Ga2CS (R-3m)

Ga2CS was modelled from In2CS (R-3m; itself made from InSb by substitution) by replacing In by Ga.

Structure relaxed by PBEsol in the program VASP. Relaxed separately: the machine-learned potential PET-MAD-S 1.6.

Computing times, on virtual CPUs of a shared server
Method | k-points | One run
PBEsol (VASP) | 12×12×12 | 5 min on 1 CPU
PET-MAD-S 1.6 | n/a | under 1 s on 1 CPU
One run is the wall time to compute the 4-atom cell from scratch, at fixed geometry with those k-points, plus any analysis of its bands, orbitals and charges, which differs between methods.

A machine-learned potential finds that this structure, once disturbed, distorts and gains at least 75 meV per atom. The density of states is a broadened average over interpolated bands, and can be 20% or more from the value at the Fermi level itself. The formation energy's elemental references include diamond-cubic C and the S8 molecule. The Fermi velocity is from interpolated bands, which at times puts it 10 to 20% too low.

{"space_group": "R-3m (No. 166, hexagonal axes)", "abc_angstrom": [3.27, 3.27, 16.827], "angles": [90, 90, 120], "sites": [["C", "3a", 0, 0, 0], ["S", "3b", 0, 0, 0.5], ["Ga", "6c", 0, 0, 0.2683]]}

At 0 K, PET-MAD-S 1.6 finds no imaginary vibration in a supercell of 32 atoms. In PBEsol it is unstable against its elements.

Property | Method and value
Formation energy (eV/atom) | PBEsol gives 0.254, PET-MAD-S 1.6 gives 0.191
Volume per atom (Å³) | PBEsol gives 12.99, PET-MAD-S 1.6 gives 13.06
Bulk modulus (GPa) | PET-MAD-S 1.6 gives 148
Density of states at E_F (states/eV per atom) | PBEsol gives 0.32
Mean Fermi velocity (10⁵ m/s) | PBEsol gives 6.5

It has no band gap in PBEsol, and the states at the Fermi level are mainly C p and S p.